Relaxed structures: CoGe

Films of CoGe with (001) faces were cut to different thicknesses. Each has the bulk's composition, and bare surfaces. The in-plane lattice was held at the bulk's, and all atoms relaxed.

The (001) surface of CoGe (P213), 4.6 Å film, relaxed in r2SCAN (VASP):
8
Lattice="4.5789 0 0 0 4.5789 0 0 0 16.3708" pbc="T T F"
Ge 3.794 2.911 6.686
Co 3.016 0.634 6.875
Ge 0.75 0.688 7.221
Co 1.598 2.98 7.526
Co 3.888 3.888 8.844
Ge 3.039 1.602 9.149
Co 0.727 1.655 9.496
Ge 1.504 3.958 9.685

The (001) surface of CoGe (P213), 6.9 Å film, spin-polarized, relaxed in r2SCAN (VASP):
12
Lattice="4.5789 0 0 0 4.5789 0 0 0 18.6861" pbc="T T F"
Ge 3.709 3.02 6.516
Co 2.954 0.697 6.715
Ge 0.686 0.646 7.219
Co 1.581 2.891 7.582
Co 3.944 3.936 8.832
Ge 3.045 1.615 8.959
Ge 1.534 3.904 9.727
Co 0.635 1.647 9.855
Co 2.998 0.602 11.104
Ge 3.893 2.936 11.467
Co 1.625 2.986 11.971
Ge 0.87 0.731 12.17

The (001) surface of CoGe (P213), 6.9 Å film, spin-polarized, relaxed in PBE (GPAW) (doubtful):
12
Lattice="4.6386 0 0 0 4.6386 0 0 0 18.6861" pbc="T T F"
Ge 3.789 2.995 6.59
Co 3.003 0.66 6.803
Ge 0.71 0.708 7.18
Co 1.578 2.971 7.574
Co 4.007 3.987 8.86
Ge 3.069 1.65 8.966
Ge 1.57 3.969 9.72
Co 0.631 1.668 9.826
Co 3.061 0.652 11.112
Ge 3.929 3.027 11.506
Co 1.636 2.979 11.883
Ge 0.849 0.676 12.096

The (001) surface of CoGe (P213), 9.3 Å film, spin-polarized, relaxed in r2SCAN (VASP):
16
Lattice="4.5789 0 0 0 4.5789 0 0 0 21.0015" pbc="T T F"
Ge 3.745 2.934 6.524
Co 2.99 0.607 6.691
Ge 0.72 0.627 7.18
Co 1.605 2.856 7.612
Co 3.974 3.914 8.849
Ge 3.072 1.559 8.91
Ge 1.568 3.868 9.718
Co 0.64 1.657 9.896
Co 2.93 0.633 11.106
Ge 3.857 3 11.284
Ge 0.782 0.73 12.092
Co 1.685 2.954 12.153
Co 3.895 4.012 13.39
Ge 3.01 1.663 13.821
Co 0.701 1.682 14.31
Ge 1.456 3.934 14.477

The (001) surface of CoGe (P213), 9.3 Å film, spin-polarized, relaxed in PBE (GPAW) (doubtful):
16
Lattice="4.6386 0 0 0 4.6386 0 0 0 21.0015" pbc="T T F"
Ge 3.803 2.929 6.545
Co 3.024 0.58 6.767
Ge 0.727 0.632 7.131
Co 1.61 2.888 7.584
Co 4.032 3.933 8.849
Ge 3.111 1.568 8.912
Ge 1.596 3.915 9.711
Co 0.652 1.68 9.887
Co 2.972 0.639 11.114
Ge 3.915 3.043 11.291
Ge 0.791 0.751 12.089
Co 1.712 3.025 12.152
Co 3.929 4.069 13.417
Ge 3.046 1.687 13.871
Co 0.704 1.739 14.234
Ge 1.484 4.029 14.457
